Relaxed structures: CuFeI4

Biaxial strain was applied to CuFeI4 in the (001) plane. Positive strain is tensile. Indices refer to the conventional cell of the ordered crystal (Cm). The atoms and the rest of the lattice relaxed, so that the only stress is the imposed one.

CuFeI4 (Cm), -1.5% biaxial strain in the (001) plane, spin-polarized, relaxed in rev-vdW-DF2 (VASP):
{"group": "Cm", "cell": {"a": 6.974, "b": 3.8, "c": 13.36, "beta": 93.19}, "sites": [["Cu", "2a", 0.3384, 0.5, 0.8749], ["Fe", "2a", 0.1613, 0, 0.3724], ["I", "2a", 0.005, 0.5, 0.4953], ["I", "2a", 0.1974, 0, 0.753], ["I", "2a", 0.3172, 0.5, 0.2496], ["I", "2a", 0.4807, 0, 0.9968]]}

CuFeI4 (Cm), -3% biaxial strain in the (001) plane, spin-polarized, relaxed in rev-vdW-DF2 (VASP):
{"group": "Cm", "cell": {"a": 6.869, "b": 3.742, "c": 13.498, "beta": 92.22}, "sites": [["Cu", "2a", 0.3398, 0.5, 0.8746], ["Fe", "2a", 0.1601, 0, 0.3727], ["I", "2a", 0.1911, 0, 0.7529], ["I", "2a", 0.3202, 0.5, 0.2496], ["I", "2a", 0.4891, 0, 0.9963], ["I", "2a", 0.4998, 0, 0.4958]]}

CuFeI4 (Cm), -3% biaxial strain in the (001) plane, spin-polarized, relaxed in LDA (SIESTA) (doubtful):
{"group": "Cm", "cell": {"a": 6.449, "b": 3.721, "c": 13.251, "beta": 90.58}, "sites": [["Cu", "2a", 0.3335, 0.5, 0.1258], ["Fe", "2a", 0.1666, 0, 0.627], ["I", "2a", 0.1683, 0, 0.249], ["I", "2a", 0.3355, 0.5, 0.7518], ["I", "2a", 0.4977, 0, 0.5018], ["I", "2a", 0.4985, 0, 0.0026]]}

CuFeI4 (Cm), -4.5% biaxial strain in the (001) plane, spin-polarized, relaxed in rev-vdW-DF2 (VASP):
{"group": "Cm", "cell": {"a": 6.762, "b": 3.684, "c": 13.639, "beta": 90.98}, "sites": [["Cu", "2a", 0.3393, 0.5, 0.8743], ["Fe", "2a", 0.1608, 0, 0.373], ["I", "2a", 0.1798, 0, 0.7527], ["I", "2a", 0.3263, 0.5, 0.2496], ["I", "2a", 0.495, 0, 0.4965], ["I", "2a", 0.4988, 0, 0.9958]]}

CuFeI4 (Cm), -4.5% biaxial strain in the (001) plane, spin-polarized, relaxed in LDA (SIESTA) (doubtful):
{"group": "Cm", "cell": {"a": 6.348, "b": 3.664, "c": 13.411, "beta": 91.07}, "sites": [["Cu", "2a", 0.3331, 0.5, 0.1259], ["Fe", "2a", 0.1671, 0, 0.6268], ["I", "2a", 0.1694, 0, 0.2498], ["I", "2a", 0.3377, 0.5, 0.7519], ["I", "2a", 0.4961, 0, 0.5014], ["I", "2a", 0.4966, 0, 0.0022]]}

CuFeI4 (Cm), -4.5% biaxial strain in the (001) plane, other dimensions held, spin-polarized, relaxed in rev-vdW-DF2 (VASP):
{"group": "Cm", "cell": {"a": 6.762, "b": 3.684, "c": 13.222, "beta": 93.59}, "sites": [["Cu", "2a", 0.3351, 0.5, 0.8748], ["Fe", "2a", 0.1638, 0, 0.3727], ["I", "2a", 0.0072, 0.5, 0.4992], ["I", "2a", 0.1787, 0, 0.7496], ["I", "2a", 0.3204, 0.5, 0.2464], ["I", "2a", 0.4947, 0, 0.9994]]}
